Relaxed structures: Bi2Sb4Te9

In a sheet of Bi2Sb4Te9, every Bi atom was replaced by Sc, Ga, Y or In. Each began in the structure of Bi2Sb4Te9, and the atoms and the in-plane lattice relaxed within its symmetry.

A sheet of Bi2Sb4Te9, relaxed in PBEsol:
15
Lattice="11.3206 0.0029 0 -0.8058 4.1918 0 0 0 20.4973" pbc="T T F"
Te 4.354 3.01 6.518
Te 1.211 0.233 6.583
Te 8.582 1.65 6.565
Bi 6.057 1.164 8.241
Sb 2.006 2.559 8.259
Sb 9.339 3.969 8.271
Te 3.603 0.693 10.235
Te -0.403 2.096 10.249
Te 6.911 3.502 10.263
Sb 1.176 0.226 12.226
Sb 8.509 1.636 12.238
Bi 4.458 3.03 12.256
Te 1.932 2.545 13.932
Te 9.304 3.962 13.915
Te 6.161 1.184 13.98

A sheet of Sc2Sb4Te9, relaxed in PBEsol:
15
Lattice="11.1898 0.0292 0 -0.7867 4.0926 0 0 0 20.2997" pbc="T T F"
Te 1.167 0.224 6.449
Te 8.226 1.581 6.613
Te 4.494 2.986 6.712
Sb 1.987 2.504 8.1
Sb 9.19 3.889 8.168
Sc 5.949 1.144 8.374
Te -0.393 2.046 10.15
Te 6.734 3.416 10.124
Te 3.669 0.705 10.176
Sc 4.454 2.978 11.926
Sb 1.213 0.233 12.132
Sb 8.416 1.618 12.2
Te 5.909 1.136 13.588
Te 2.177 2.54 13.687
Te 9.236 3.897 13.851

A sheet of Ga2Sb4Te9, unstable to distortion according to a learned potential, relaxed in PBEsol:
15
Lattice="10.9367 0.0089 0 -0.7762 4.0378 0 0 0 20.1983" pbc="T T F"
Te 8.393 1.613 6.266
Te 4.465 2.952 6.536
Te 1.48 0.285 6.603
Ga 6.195 1.191 7.751
Sb 9.033 3.83 8.108
Sb 2.188 2.514 8.356
Te 6.427 3.329 9.697
Te -0.388 2.019 10.099
Te 3.733 0.718 10.501
Sb 7.972 1.533 11.843
Sb 1.127 0.217 12.091
Ga 3.966 2.856 12.447
Te 8.68 3.762 13.595
Te 5.695 1.095 13.662
Te 1.767 2.433 13.932

A sheet of Y2Sb4Te9, relaxed in PBEsol:
15
Lattice="11.4009 0.0301 0 -0.8014 4.169 0 0 0 20.4253" pbc="T T F"
Te 1.186 0.228 6.553
Te 8.563 1.646 6.609
Te 4.424 3.012 6.608
Sb 2.009 2.548 8.163
Sb 9.405 3.969 8.236
Y 6.068 1.167 8.323
Te 3.686 0.709 10.231
Te -0.401 2.085 10.213
Te 6.913 3.49 10.195
Y 4.531 3.033 12.102
Sb 1.195 0.23 12.19
Sb 8.591 1.651 12.263
Te 6.176 1.187 13.818
Te 2.037 2.553 13.817
Te 9.414 3.971 13.873

A sheet of In2Sb4Te9, relaxed in PBEsol:
15
Lattice="11.0756 -0.032 0 -0.8013 4.1682 0 0 0 20.3443" pbc="T T F"
Te 1.239 0.238 6.524
Te 8.326 1.6 6.539
Te 4.388 3.005 6.612
In 5.953 1.144 8.195
Sb 2.003 2.546 8.225
Sb 9.114 3.913 8.205
Te 6.62 3.434 10.134
Te 3.654 0.702 10.21
Te -0.401 2.084 10.172
Sb 1.161 0.223 12.139
Sb 8.272 1.59 12.119
In 4.321 2.992 12.149
Te 5.886 1.131 13.732
Te 1.949 2.536 13.805
Te 9.035 3.898 13.82

A sheet of Y2Sb4Te9, held on the lattice of Bi2Sb4Te9, relaxed in PBEsol:
15
Lattice="11.3189 0.0024 0 -0.8059 4.1921 0 0 0 20.4973" pbc="T T F"
Te 1.197 0.23 6.58
Te 8.515 1.637 6.64
Te 4.414 3.022 6.638
Sb 2 2.558 8.191
Sb 9.341 3.969 8.268
Y 6.033 1.16 8.36
Te -0.403 2.096 10.249
Te 6.859 3.492 10.234
Te 3.654 0.702 10.263
Y 4.48 3.035 12.138
Sb 1.172 0.225 12.229
Sb 8.513 1.636 12.306
Te 6.099 1.172 13.859
Te 1.998 2.557 13.857
Te 9.316 3.964 13.918
